Orthorhombic Ag3NbP2Cl2 from first principles

Ag3NbP2Cl2 was derived from Tl3NbP2Cl2 (Fmm2; itself made from Tl3NbSe4 by substitution) by replacing Tl by Ag.

r2SCAN+rVV10: meta-GGA DFT (VASP), gave the structure
rev-vdW-DF2: plane-wave DFT (Quantum ESPRESSO), relaxed for itself

Computing times, on virtual CPUs of a shared Intel Xeon server
Method | k-points | One run
r2SCAN+rVV10 (VASP) | 7×7×7 | not given
rev-vdW-DF2 (Quantum ESPRESSO) | 7×7×7 | 3.4 min on 8 CPUs
MS2 (VASP) | 7×7×7 | not given
One run is the wall time to compute the 8-atom cell from scratch, at fixed geometry with those k-points, plus any analysis of its bands, orbitals and charges, which differs between methods.

A machine-learned potential finds that this structure, once disturbed, distorts and gains at least 112 meV per atom. The formation energy's elemental references include orthorhombic P.

The crystal is orthorhombic (Fmm2). Its primitive cell in fractional coordinates:
a, b, c = 5.603, 6.468, 7.117 Å; α, β, γ = 48.42°, 59.72°, 71.85°
P 0.9827 0.6243 0.0173
P 0.6243 0.9827 0.3757
Cl 0.4259 0.0565 0.9435
Cl 0.0565 0.4259 0.5741
Nb 0.99 0.99 0.01
Ag 0.5668 0.5668 0.4332
Ag 0.9269 0.9269 0.5731
Ag 0.4269 0.4269 0.0731

Property | r2SCAN+rVV10 | rev-vdW-DF2
Formation energy (eV/atom) | −0.260 | −0.186
Volume per atom (Å³) | 20.81 | 20.73

It has no band gap in r2SCAN+rVV10. Local-orbital LDA in the program SIESTA disagrees on the volume per atom, giving 18.08 Å³. The hybrid HSE06@PBE in the program GPAW has no result, as it needs a gap in the underlying bands, and they have none.